YCuSnSeS2 (Cc)

YCuSnSeS2 was built from YCuSnS3 (Ama2) by replacing 33.3% of the S by Se in an ordered pattern.

How was it computed?
We optimised the atoms and lattice with plane-wave PBEsol in our DFT code, keeping the symmetry. We then ran the hybrid HSE06 (VASP) on the result. For comparison we relaxed it with the machine-learned potential SevenNet-l3i5.

Computing times, on virtual CPUs of a shared AMD EPYC server
Method | k-points | One run
PBEsol (our DFT code) | 3×7×7 | 1.7 min on 1 CPU
r2SCAN (our DFT code) | 3×7×7 | 99 s on 1 CPU
HSE06 (VASP) | 1×4×4 | not given
SevenNet-l3i5 | n/a | under 1 s on 1 CPU
One run is the wall time to compute the 12-atom cell from scratch, at fixed geometry with those k-points, plus any analysis of its bands, orbitals and charges, which differs between methods.

The formation energy's elemental references include the S8 molecule.

Where are the atoms?
data_YCuSnSeS2
_symmetry_space_group_name_H-M 'Cc'
_symmetry_Int_Tables_number 9
_cell_length_a 3.907
_cell_length_b 12.911
_cell_length_c 10.092
_cell_angle_alpha 90
_cell_angle_beta 90.2
_cell_angle_gamma 90
loop_
_atom_site_label
_atom_site_fract_x
_atom_site_fract_y
_atom_site_fract_z
S1 0.0172 0.0759 0.7538
Se1 0.0132 0.6499 0.4361
S2 0.0131 0.6359 0.0721
Cu1 0.0267 0.5267 0.2511
Y1 0.0124 0.0008 0.0039
Sn1 0.0963 0.2511 0.233

Sn has 2 S at 2.74 to 2.78 and 1 Se at 2.92 Å.

What does the calculation predict?
Property | PBEsol | HSE06 | SevenNet-l3i5
Band gap (eV) | 1.19 | 1.92 | n/a
Formation energy (eV/atom) | −1.074 | n/a | −1.022
Volume per atom (Å³) | 21.21 | n/a | 22.77
Bulk modulus (GPa) | 42 | n/a | 38
Harmonic-mean electron mass (m_e) | 0.694 | n/a | n/a

In PBEsol the gap is indirect; the conduction edge is mainly Y d.

What is known of its stability?
At 0 K, PBEsol finds no imaginary vibration at the zone centre. Its PBEsol energy of mixing from YCuSnS3 and YCuSnSe3 in the Ama2 structure is −4 meV/atom.